Computed properties of YSc2Se3 (P-3m1)

YSc2Se3 was derived from YSc2S3 (P-3m1) by replacing S by Se.

How was it computed?
r2SCAN: meta-GGA DFT (VASP), gave the structure
PBEsol: plane-wave DFT (VASP), relaxed for itself
RPA@r2SCAN: random-phase approximation (VASP), at the r2SCAN geometry
MACE-MPA-0: machine-learned potential, relaxed for itself

Computing times, on virtual CPUs of a shared Intel Xeon server
Method | k-points | One run
r2SCAN (VASP) | 11×11×4 | 5 min on 1 CPU
PBEsol (VASP) | 11×11×4 | 1.8 min on 1 CPU
SCAN+rVV10 (VASP) | 11×11×4 | 4.1 min on 2 CPUs
RPA@r2SCAN (VASP) | n/a | 2.1 h on 16 CPUs
MACE-MPA-0 | n/a | under 1 s on 1 CPU
One run is the wall time to compute the 6-atom cell from scratch, at fixed geometry with those k-points, plus any analysis of its bands, orbitals and charges, which differs between methods. The RPA's time for a cell covers about twenty starts of its program, on the primitive cell and several k-meshes, which count as one run.

The RPA's numerical error is about 5 meV per atom in a crystal with a clear gap and 15 in one without, or at times three times that, so it doesn't resolve smaller differences. The density of states is a broadened average over interpolated bands, and can be 20% or more from the value at the Fermi level itself.

Where are the atoms?
The crystal is trigonal, P-3m1 (No. 164), with a = 3.934 Å, c = 9.664 Å. Its sites are Se 1b (0, 0, 1/2), 2d (2/3, 1/3, 0.180); Sc 2d (1/3, 2/3, 0.339); Y 1a (0, 0, 0).

What does the calculation predict?
Property | Method and value
Formation energy (eV/atom) | r2SCAN gives −1.872, PBEsol gives −1.724, RPA@r2SCAN gives −1.823, MACE-MPA-0 gives −1.649
Volume per atom (Å³) | r2SCAN gives 21.59, PBEsol gives 20.80, MACE-MPA-0 gives 21.65
Bulk modulus (GPa) | MACE-MPA-0 gives 72
Density of states at E_F (states/eV per atom) | r2SCAN gives 0.56, PBEsol gives 0.55

It has no band gap in r2SCAN, and the states at the Fermi level are mainly Sc d.

What is known of its stability?
At 0 K, MACE-MPA-0 finds no imaginary vibration in a supercell of 24 atoms.